Relaxed structures: Al3PAsSb

In Al3PAsSb, one Sb atom in 6 was replaced by Ge or Te. All runs used one cell of 36 atoms, in which the atoms and the lattice relaxed.

Ge substituting for Sb in Al3PAsSb (Cm), 1 in 6, relaxed in PBEsol:
36
Lattice="-6.7547 5.988 0.0222 -6.7547 -5.988 0.0222 -4.9468 0 10.5083" pbc="T T T"
Sb -7.382 -3.943 1.364
Ge -7.406 0 1.428
Sb -7.382 3.943 1.364
Al -3.253 -1.994 1.725
Al -9.856 0 1.717
Al -3.253 1.994 1.725
As -10.476 -1.978 3.074
As -3.749 0 3.066
As -10.476 1.978 3.074
Al -6.169 0 3.57
Al -12.85 -2.002 3.708
Al -12.85 2.002 3.708
P -6.736 -1.984 4.834
P -6.736 1.984 4.834
P -13.507 0 4.853
Al -9.091 -1.997 5.104
Al -15.863 0 5.132
Al -9.091 1.997 5.104
Sb -9.852 -3.988 6.62
Sb -9.857 0 6.617
Sb -9.852 3.988 6.62
Al -5.714 -2.002 6.973
Al -12.485 0 6.994
Al -5.714 2.002 6.973
As -6.193 0 8.323
As -12.954 -1.991 8.363
As -12.954 1.991 8.363
Al -8.572 0 8.938
Al -15.339 -1.996 8.962
Al -15.339 1.996 8.962
P -9.234 -1.988 10.099
P -15.956 0 10.134
P -9.234 1.988 10.099
Al -11.589 -1.821 10.416
Al -18.305 0 10.388
Al -11.589 1.821 10.416

Te substituting for Sb in Al3PAsSb (Cm), 1 in 6, relaxed in PBEsol:
36
Lattice="-6.7347 6.1015 0.0002 -6.7347 -6.1015 0.0002 -4.8983 0 10.4195" pbc="T T T"
Sb -7.345 -4.065 1.332
Te -7.344 0 1.327
Sb -7.345 4.065 1.332
Al -3.229 -2.034 1.701
Al -10.053 0 1.729
Al -3.229 2.034 1.701
As -10.421 -2.041 3.027
As -3.708 0 3.011
As -10.421 2.041 3.027
Al -12.802 -2.024 3.651
Al -6.04 0 3.739
Al -12.802 2.024 3.651
P -6.702 -2.042 4.771
P -13.444 0 4.773
P -6.702 2.042 4.771
Al -9.052 -2.026 5.073
Al -15.8 0 5.067
Al -9.052 2.026 5.073
Sb -9.795 -4.065 6.527
Sb -9.798 0 6.536
Sb -9.795 4.065 6.527
Al -5.672 -2.029 6.914
Al -12.415 0 6.908
Al -5.672 2.029 6.914
As -12.908 -2.028 8.224
As -6.147 0 8.231
As -12.908 2.028 8.224
Al -8.523 0 8.849
Al -15.282 -2.042 8.856
Al -15.282 2.042 8.856
P -9.155 -2.019 9.99
P -15.876 0 9.983
P -9.155 2.019 9.99
Al -11.499 -2.089 10.222
Al -11.499 2.089 10.222
Al -18.237 0 10.272
